Relaxed structures: LiBC2O4F2

In LiBC2O4F2, one O atom in 16 (site 1 of 2) was replaced by N or Cl. All runs used one cell of 40 atoms, in which the atoms and the lattice relaxed.

LiBC2O4F2 (Cmcm), relaxed in HSE06:
{"group": "Cmcm", "cell": {"a": 6.401, "b": 11.717, "c": 6.438}, "sites": [["B", "4c", 0, 0.3888, 0.25], ["C", "8f", 0, 0.2046, 0.1315], ["F", "8g", 0.177, 0.4547, 0.25], ["Li", "4c", 0, 0.0359, 0.75], ["O", "8f", 0, 0.1179, 0.0302], ["O", "8f", 0, 0.3088, 0.0667]]}

LiBC2O4F2 (Cmcm), relaxed in PBEsol:
{"group": "Cmcm", "cell": {"a": 6.365, "b": 11.654, "c": 6.412}, "sites": [["B", "4c", 0, 0.3919, 0.25], ["C", "8f", 0, 0.206, 0.131], ["F", "8g", 0.1789, 0.4586, 0.25], ["Li", "4c", 0, 0.034, 0.75], ["O", "8f", 0, 0.1179, 0.0284], ["O", "8f", 0, 0.3115, 0.0644]]}

LiBC2O4F2 (Cmcm), relaxed in r2SCAN:
{"group": "Cmcm", "cell": {"a": 6.287, "b": 11.428, "c": 6.287}, "sites": [["B", "4c", 0, 0.4012, 0.25], ["C", "8f", 0, 0.2117, 0.1286], ["F", "8g", 0.1803, 0.4691, 0.25], ["Li", "4c", 0, 0.0303, 0.75], ["O", "8f", 0, 0.1224, 0.0241], ["O", "8f", 0, 0.319, 0.0613]]}

N substituting for O (site 1 of 2) in LiBC2O4F2 (Cmcm), 1 in 16, spin-polarized, relaxed in HSE06:
40
Lattice="6.4371 0 0 3.2185 6.0887 -0.0594 0 -0.1284 13.1545" pbc="T T T"
O 3.219 2.564 0.501
O 3.219 4.793 0.532
C 3.219 3.712 1.08
Li 6.437 0.552 1.35
F 2.088 0.702 1.411
F 4.349 0.702 1.411
B 3.219 1.467 1.535
C 3.219 3.504 2.602
O 3.219 2.229 2.824
N 6.437 1.688 3.051
O 3.219 4.393 3.413
O 6.437 3.883 3.716
C 6.437 2.59 3.917
B 6.437 4.589 5.018
F 5.302 5.35 5.167
F 7.572 5.35 5.167
Li 3.219 5.37 5.155
C 6.437 2.315 5.419
O 6.437 1.222 5.942
O 6.437 3.454 6.02
O 3.219 2.575 7.065
O 3.219 4.807 7.108
C 3.219 3.722 7.648
Li 6.437 0.608 7.931
F 2.084 0.714 7.98
F 4.353 0.714 7.98
B 3.219 1.475 8.099
C 3.219 3.507 9.166
O 3.219 2.231 9.391
O 6.437 1.485 9.689
O 3.219 4.396 9.976
O 6.437 3.647 10.28
C 6.437 2.37 10.501
B 6.437 4.4 11.574
F 5.303 5.162 11.695
F 7.571 5.162 11.695
Li 3.219 5.281 11.714
C 6.437 2.152 12.02
O 6.437 1.065 12.557
O 6.437 3.299 12.606

N substituting for O (site 1 of 2) in LiBC2O4F2 (Cmcm), 1 in 16, spin-polarized, relaxed in PBEsol:
40
Lattice="6.3842 0 0 3.1921 5.9683 -0.01 0 -0.0208 12.976" pbc="T T T"
O 3.192 2.391 0.493
O 3.192 4.643 0.459
C 3.192 3.568 1.04
Li 6.384 0.468 1.42
F 2.056 0.557 1.484
F 4.328 0.557 1.484
B 3.192 1.332 1.578
C 3.192 3.416 2.568
O 3.192 2.142 2.85
N 6.384 1.69 3.045
O 3.192 4.352 3.346
O 6.384 3.926 3.648
C 6.384 2.627 3.881
B 6.384 4.661 4.939
Li 3.192 5.364 5.063
F 5.243 5.431 5.071
F 7.525 5.431 5.071
C 6.384 2.385 5.401
O 6.384 1.296 5.952
O 6.384 3.549 5.978
O 3.192 2.44 6.976
O 3.192 4.694 6.954
C 3.192 3.614 7.528
Li 6.384 0.571 7.9
F 2.052 0.609 7.971
F 4.332 0.609 7.971
B 3.192 1.38 8.061
C 3.192 3.458 9.051
O 3.192 2.182 9.335
O 6.384 1.518 9.635
O 3.192 4.391 9.828
O 6.384 3.727 10.122
C 6.384 2.453 10.41
B 6.384 4.536 11.394
F 5.245 5.308 11.48
F 7.523 5.308 11.48
Li 3.192 5.364 11.53
C 6.384 2.301 11.935
O 6.384 1.223 12.511
O 6.384 3.479 12.482

N substituting for O (site 1 of 2) in LiBC2O4F2 (Cmcm), 1 in 16, spin-polarized, relaxed in r2SCAN:
40
Lattice="6.2937 0 0 3.1468 5.7519 0.0311 0 0.0688 12.5893" pbc="T T T"
O 3.147 4.362 0.276
O 3.147 2.112 0.424
C 3.147 3.318 0.898
F 2.016 0.343 1.529
F 4.277 0.343 1.529
Li 6.294 0.291 1.508
B 3.147 1.12 1.569
C 3.147 3.257 2.427
O 3.147 2.013 2.791
N 6.294 1.639 3.071
O 3.147 4.249 3.131
O 6.294 3.902 3.537
C 6.294 2.625 3.845
B 6.294 4.709 4.784
Li 3.147 5.325 4.849
F 5.157 5.484 4.866
F 7.431 5.484 4.866
C 6.294 2.467 5.369
O 6.294 3.659 5.882
O 6.294 1.408 5.964
O 3.147 4.433 6.593
O 3.147 2.182 6.74
C 3.147 3.387 7.212
Li 6.294 0.445 7.791
F 2.012 0.423 7.854
F 4.282 0.423 7.854
B 3.147 1.197 7.889
C 3.147 3.332 8.737
O 3.147 2.086 9.109
O 3.147 4.323 9.433
O 6.294 1.491 9.514
O 6.294 3.73 9.823
C 6.294 2.488 10.205
B 6.294 4.631 11.038
Li 3.147 5.421 11.092
F 5.161 5.407 11.063
F 7.427 5.407 11.063
C 6.294 2.441 11.732
O 6.294 3.653 12.193
O 6.294 1.402 12.359

Cl substituting for O (site 1 of 2) in LiBC2O4F2 (Cmcm), 1 in 16, spin-polarized, relaxed in HSE06:
40
Lattice="6.1331 0 0 3.0665 6.0714 -0.0578 0 -0.1032 15.721" pbc="T T T"
O 3.067 2.512 0.033
C 3.067 3.755 0.367
Li 6.133 0.378 0.878
F 1.924 0.905 1.333
F 4.209 0.905 1.333
B 3.067 1.68 1.291
C 3.067 3.881 1.885
O 3.067 2.685 2.39
O 3.067 4.951 2.436
Cl 6.133 1.055 4.729
O 6.133 3.577 5.407
C 6.133 2.336 5.815
B 6.133 4.414 6.641
F 4.99 5.205 6.677
F 7.276 5.205 6.677
Li 3.067 5.476 7.145
C 6.133 2.218 7.238
O 6.133 3.436 7.75
O 6.133 1.187 7.918
O 3.067 4.703 8.932
O 3.067 2.462 8.974
C 3.067 3.636 9.504
Li 6.133 0.577 9.867
F 1.941 0.641 9.981
F 4.193 0.641 9.981
B 3.067 1.421 10.059
C 3.067 3.494 11.025
O 3.067 2.229 11.314
O 3.067 4.422 11.785
O 6.133 1.365 11.896
O 6.133 3.585 12.26
C 6.133 2.335 12.608
B 6.133 4.459 13.471
F 5.015 5.252 13.519
F 7.252 5.252 13.519
Li 3.067 5.442 13.473
C 6.133 2.265 14.138
O 6.133 3.468 14.608
O 6.133 1.227 14.758
O 3.067 4.625 15.368

Cl substituting for O (site 1 of 2) in LiBC2O4F2 (Cmcm), 1 in 16, spin-polarized, relaxed in PBEsol:
40
Lattice="6.1473 0 0 3.0736 6.0097 -0.06 0 -0.1086 15.4583" pbc="T T T"
O 3.074 2.46 0.021
C 3.074 3.717 0.353
Li 6.147 0.389 0.903
F 1.926 0.862 1.348
F 4.221 0.862 1.348
B 3.074 1.64 1.295
C 3.074 3.853 1.871
O 3.074 2.655 2.397
O 3.074 4.937 2.423
Cl 6.147 1.006 4.627
O 6.147 3.547 5.265
C 6.147 2.308 5.697
B 6.147 4.402 6.503
F 5 5.199 6.521
F 7.295 5.199 6.521
Li 3.074 5.42 6.964
C 6.147 2.203 7.124
O 6.147 3.437 7.63
O 6.147 1.168 7.821
O 3.074 4.585 8.707
O 3.074 2.326 8.79
C 3.074 3.52 9.303
Li 6.147 0.503 9.731
F 1.942 0.523 9.852
F 4.206 0.523 9.852
B 3.074 1.31 9.91
C 3.074 3.415 10.826
O 3.074 2.149 11.157
O 3.074 4.374 11.567
O 6.147 1.33 11.723
O 6.147 3.581 12.023
C 6.147 2.333 12.413
B 6.147 4.487 13.225
Li 3.074 5.455 13.203
F 5.022 5.283 13.254
F 7.272 5.283 13.254
C 6.147 2.301 13.943
O 6.147 3.522 14.396
O 6.147 1.264 14.588
O 3.074 4.583 15.075

Cl substituting for O (site 1 of 2) in LiBC2O4F2 (Cmcm), 1 in 16, spin-polarized, relaxed in r2SCAN:
40
Lattice="6.146 0 0 3.073 5.8515 0.0192 0 0.0889 14.5582" pbc="T T T"
O 3.073 2.209 0.079
C 3.073 3.452 0.446
Li 6.146 0.235 0.993
F 1.933 0.565 1.35
F 4.213 0.565 1.35
B 3.073 1.344 1.322
C 3.073 3.538 1.97
O 3.073 2.324 2.45
O 3.073 4.592 2.562
Cl 6.146 1.255 4.181
O 6.146 3.792 4.846
C 6.146 2.55 5.263
B 6.146 4.632 6.09
F 5.006 5.425 6.121
F 7.286 5.425 6.121
Li 3.073 5.528 6.455
C 6.146 2.426 6.69
O 6.146 3.65 7.205
O 6.146 1.386 7.364
O 3.073 4.514 8.075
O 3.073 2.262 8.206
C 3.073 3.465 8.686
Li 6.146 0.547 9.19
F 1.944 0.487 9.308
F 4.202 0.487 9.308
B 3.073 1.271 9.344
C 3.073 3.398 10.21
O 3.073 2.146 10.571
O 3.073 4.376 10.919
O 6.146 1.5 11.059
O 6.146 3.746 11.335
C 6.146 2.508 11.734
B 6.146 4.667 12.528
Li 3.073 5.528 12.505
F 5.023 5.457 12.548
F 7.269 5.457 12.548
C 6.146 2.487 13.263
O 6.146 3.709 13.703
O 6.146 1.46 13.91
O 3.073 4.532 14.299
